Computed properties of YZr2Au3 (P4/mmm)

This crystal was modelled from YSc2Au3 (P4/mmm) by replacing Sc by Zr.

Structure relaxed by r2SCAN in the program VASP. Relaxed separately: PBEsol (GPAW), the machine-learned potential PET-OMAD-S and OFR2 (VASP).

Computing times, on virtual CPUs of a shared Intel Xeon server
Method | k-points | One run
r2SCAN (VASP) | 10×10×4 | not given
PBEsol (GPAW) | 10×10×4 | 2.3 min on 2 CPUs
OFR2 (VASP) | 10×10×4 | not given
PET-OMAD-S | n/a | under 1 s on 1 CPU
One run is the wall time to compute the 6-atom cell from scratch, at fixed geometry with those k-points, plus any analysis of its bands, orbitals and charges, which differs between methods.

A machine-learned potential finds that this structure, once disturbed, distorts and gains at least 20 meV per atom. Optical values are for the mean permittivity over polarisations, from direct transitions, broadened by 0.1 eV or more, and lack excitons, local fields and phonons. They have a k-mesh of their own (20×20×8), which can leave them a few per cent off. Free electrons have Gaussian fillings of 0.2 eV here, and an assumed damping of 0.1 eV. In tests on known metals, the reflectance of orange or red light was typically 5 points off, but up to 30 in coloured ones such as copper and gold. In tests on known crystals, the index and extinction at 193 nm were typically 0.1 off, and at times 0.6. OFR2 is an orbital-free form of r2SCAN, made for metals, which takes the density's Laplacian in place of the kinetic energy density. The density of states is a broadened average over interpolated bands, and can be 20% or more from the value at the Fermi level itself.

The crystal is tetragonal (P4/mmm). Its primitive cell in POSCAR format:
YZr2Au3
1.0
3.5293 0 0
0 3.5293 0
0 0 10.0924
Zr Y Au
2 1 3
Direct
0 0 0.341
0 0 0.659
0 0 0
0.5 0.5 0.5
0.5 0.5 0.1903
0.5 0.5 0.8097

At 0 K, PET-OMAD-S finds it unstable, with imaginary vibration in a supercell of 24 atoms (down to 51i cm⁻¹).

Property | r2SCAN | PBEsol | PET-OMAD-S | OFR2
Formation energy (eV/atom) | −0.643 | −0.634 | −0.607 | −0.605
Volume per atom (Å³) | 20.95 | 20.36 | 20.31 | 20.46
Reflectance at 589 nm (%) | 52.2 | 55.3 | n/a | 51.5
Refractive index at 589 nm | 1.55 | 1.48 | n/a | 1.57
Extinction coefficient at 193 nm | 2.29 | 2.38 | n/a | 2.43
Bulk modulus (GPa) | n/a | n/a | 113 | n/a
Density of states at E_F (states/eV per atom) | 0.99 | 1.04 | n/a | 1.01

It has no band gap in r2SCAN.